CaAl2HfO6 (Imm2)

CaAl2HfO6 was derived from SrAl2TiO6 (Imm2; itself made from LaAlO3 by substitution) by replacing Ti by Hf, then replacing Sr by Ca.

Method
VASP relaxed the cell in PBE, with PBE PAW potentials (O, Al, Ca_sv, Hf_pv), a 520 eV cutoff, Gaussian smearing of 0.02 eV. That geometry also served for the hybrid HSE06@PBE (GPAW). A copy was also relaxed with the machine-learned potential MACE-MPA-0.

Computing times, on virtual CPUs of a shared server
Method | k-points | One run
PBE (VASP) | 6×6×6 | not given
mBJ (VASP) | 6×6×6 | not given
HSE06@PBE (GPAW) | 3×3×3 | 3.1 min on 2 CPUs
MACE-MPA-0 | n/a | under 1 s on 1 CPU
One run is the wall time to compute the 10-atom cell from scratch, at fixed geometry with those k-points, plus any analysis of its bands, orbitals and charges, which differs between methods.

A machine-learned potential finds that this structure, once disturbed, distorts and gains at least 10 meV per atom.

Properties
Band gap (eV): PBE gives 4.18, HSE06@PBE gives 6.05
Formation energy (eV/atom): PBE gives −3.113, MACE-MPA-0 gives −3.255
Volume per atom (Å³): PBE gives 10.20, MACE-MPA-0 gives 10.22
Harmonic-mean electron mass (m_e): PBE gives 1.162
Harmonic-mean hole mass (m_e): PBE gives 1.19

In PBE the gap is direct; the valence edge is mainly O p; the conduction edge is mainly Hf d.

Stability
At 0 K, MACE-MPA-0 finds it unstable, with imaginary vibration at the zone centre (down to 154i cm⁻¹).

Structure
data_CaAl2HfO6
_symmetry_space_group_name_H-M 'Imm2'
_symmetry_Int_Tables_number 44
_cell_length_a 5.271
_cell_length_b 7.495
_cell_length_c 5.165
_cell_angle_alpha 90
_cell_angle_beta 90
_cell_angle_gamma 90
loop_
_atom_site_label
_atom_site_fract_x
_atom_site_fract_y
_atom_site_fract_z
O1 0.2318 0.1884 0.2306
O2 0 0.5 0.4132
O3 0 0 0.6406
Al1 0 0.2576 0.499
Hf1 0 0 0.0386
Ca1 0.5 0 0.4872